Relaxed structures: Cu2In2S3Se

One point defect at a time was put into Cu2In2S3Se: S vacancy (site 1 of 2); Se-on-S antisite (site 1 of 2); Se-on-S antisite (site 2 of 2). The perfect cell has 32 atoms. Its lattice was held, and the atoms relaxed.

A neutral S vacancy (site 1 of 2) in Cu2In2S3Se (C2), 32-atom cell, relaxed in PBEsol:
{"group": "C2", "cell": {"a": 11.094, "b": 11.104, "c": 12.475, "beta": 116.29}, "sites": [["Cu", "4c", 0.0367, 0.6933, 0.8586], ["Cu", "4c", 0.0552, 0.4483, 0.3655], ["Cu", "4c", 0.0593, 0.1977, 0.8737], ["Cu", "4c", 0.0689, 0.9122, 0.3341], ["In", "4c", 0.1378, 0.1728, 0.5984], ["In", "4c", 0.1842, 0.4409, 0.1283], ["In", "4c", 0.1856, 0.6834, 0.6218], ["In", "4c", 0.19, 0.9315, 0.1275], ["S", "2a", 0, 0.3017, 0], ["S", "2a", 0, 0.7967, 0], ["S", "2b", 0, 0.5441, 0.5], ["S", "4c", 0.1051, 0.314, 0.7472], ["S", "4c", 0.1073, 0.0672, 0.2434], ["S", "4c", 0.1174, 0.8088, 0.753], ["S", "4c", 0.1333, 0.5716, 0.265], ["Se", "4c", 0.2418, 0.5846, 0.9939], ["Se", "4c", 0.247, 0.3302, 0.5027]]}

A neutral Se-on-S antisite (site 1 of 2) in Cu2In2S3Se (C2), 32-atom cell, relaxed in PBEsol:
32
Lattice="-5.5519 2.4571 4.973 -5.5519 -2.4571 -4.973 0 -12.4753 0" pbc="T T T"
S -6.2 -4.868 -3.6
Cu -7.608 -9.501 -3.031
Cu -4.908 -3.104 -3.009
S -3.278 -7.466 -2.486
S -6.062 -1.229 -2.486
Cu -4.908 -11.828 -1.964
Cu -7.608 -5.431 -1.942
S -6.2 -10.065 -1.373
S -9.017 -3.771 -1.387
S -3.463 -3.803 -1.414
In -10.39 -8.153 -0.607
In -4.807 -8.121 -0.637
In -7.601 -1.856 -0.634
In -2.032 -1.907 -0.642
Se -9.242 -12.439 -0.009
Se -6.463 -6.239 0.014
Se -0.911 -6.236 -0.014
Se -3.69 -0.036 0.009
In -7.584 -10.569 0.642
In -2.05 -10.619 0.634
In -10.359 -4.354 0.637
In -4.839 -4.322 0.607
S -9.015 -8.672 1.415
S -3.465 -8.704 1.387
S -6.255 -2.418 1.389
Cu -7.708 -6.911 1.988
Cu -4.934 -0.674 1.984
Se -3.212 -5.009 2.486
S -6.058 1.229 2.486
Cu -4.934 -9.344 2.989
Cu -7.708 -3.107 2.985
S -6.255 -7.601 3.584

A neutral Se-on-S antisite (site 2 of 2) in Cu2In2S3Se (C2), 32-atom cell, relaxed in PBEsol:
32
Lattice="-5.5519 2.4571 4.973 -5.5519 -2.4571 -4.973 0 -12.4753 0" pbc="T T T"
S -6.235 -4.856 -3.589
Cu -7.686 -9.357 -2.984
Cu -4.917 -3.119 -2.978
S -3.298 -7.434 -2.489
S -6.048 -1.23 -2.452
Cu -4.92 -11.802 -1.964
Cu -7.687 -5.544 -1.997
S -6.228 -10.041 -1.39
S -9.004 -3.803 -1.386
S -3.455 -3.802 -1.386
In -10.34 -8.081 -0.627
In -4.803 -8.133 -0.632
In -7.573 -1.905 -0.608
In -2.043 -1.877 -0.641
Se -6.451 -6.228 -0.031
Se -0.907 -6.215 0.014
Se -9.222 -0.017 0.018
Se -3.695 -0.003 0.016
In -7.587 -10.581 0.632
In -4.798 -4.356 0.644
In -10.376 -4.315 0.636
In -2.04 -10.602 0.683
S -9.022 -8.677 1.399
S -3.435 -8.661 1.392
S -6.226 -2.458 1.414
Cu -7.791 -6.855 1.867
Cu -4.917 -0.705 1.984
S -3.254 -4.993 2.488
S -6.06 1.188 2.47
Cu -4.824 -9.478 2.96
Cu -7.695 -3.103 3.011
Se -6.23 -7.611 3.524
